Relaxed structures: YInTe2Cl2

Biaxial strain was applied to a sheet of YInTe2Cl2 in its plane. Positive strain is tensile. Only the atoms relaxed in the strained cells.

A sheet of YInTe2Cl2, relaxed in PBE (Quantum ESPRESSO):
12
Lattice="7.9105 0 0 0 8.0787 0 0 0 16.58" pbc="T T F"
Te 7.024 2.696 6.508
Te 3.068 5.382 6.508
Cl 3.047 1.456 6.685
Cl 7.002 6.623 6.685
Y 1.731 3.182 8.227
Y 5.686 4.897 8.227
In 6.809 0.605 8.289
In 2.853 7.474 8.289
Cl 4.006 3.488 9.738
Cl 0.051 4.591 9.738
Te 1.115 0.667 10.044
Te 5.071 7.412 10.044

A sheet of YInTe2Cl2, +1.2% biaxial strain in its plane, relaxed in PBE (Quantum ESPRESSO):
12
Lattice="8.0053 0 0 0 8.1754 0 0 0 16.58" pbc="T T F"
Te 7.108 2.721 6.535
Te 3.105 5.454 6.535
Cl 3.067 1.495 6.696
Cl 7.069 6.68 6.696
Y 1.746 3.229 8.233
Y 5.749 4.946 8.233
In 6.911 0.592 8.281
In 2.908 7.583 8.281
Cl 4.043 3.54 9.727
Cl 0.041 4.636 9.727
Te 1.14 0.672 10.019
Te 5.143 7.503 10.019

A sheet of YInTe2Cl2, +2.4% biaxial strain in its plane, relaxed in PBE (Quantum ESPRESSO):
12
Lattice="8.1002 0 0 0 8.2724 0 0 0 16.58" pbc="T T F"
Te 7.192 2.744 6.563
Te 3.142 5.528 6.563
Cl 3.086 1.53 6.706
Cl 7.136 6.743 6.706
Y 1.763 3.275 8.234
Y 5.813 4.997 8.234
In 7.01 0.582 8.279
In 2.96 7.691 8.279
Cl 4.086 3.586 9.71
Cl 0.036 4.687 9.71
Te 1.163 0.681 9.998
Te 5.213 7.592 9.998

A sheet of YInTe2Cl2, +4.8% biaxial strain in its plane, relaxed in PBE (Quantum ESPRESSO):
12
Lattice="8.29 0 0 0 8.4662 0 0 0 16.58" pbc="T T F"
Te 7.364 2.794 6.62
Te 3.219 5.672 6.62
Cl 3.124 1.598 6.728
Cl 7.269 6.868 6.728
Y 1.801 3.363 8.24
Y 5.946 5.103 8.24
In 7.199 0.567 8.273
In 3.054 7.9 8.273
Cl 4.179 3.676 9.676
Cl 0.034 4.79 9.676
Te 1.204 0.695 9.954
Te 5.349 7.771 9.954
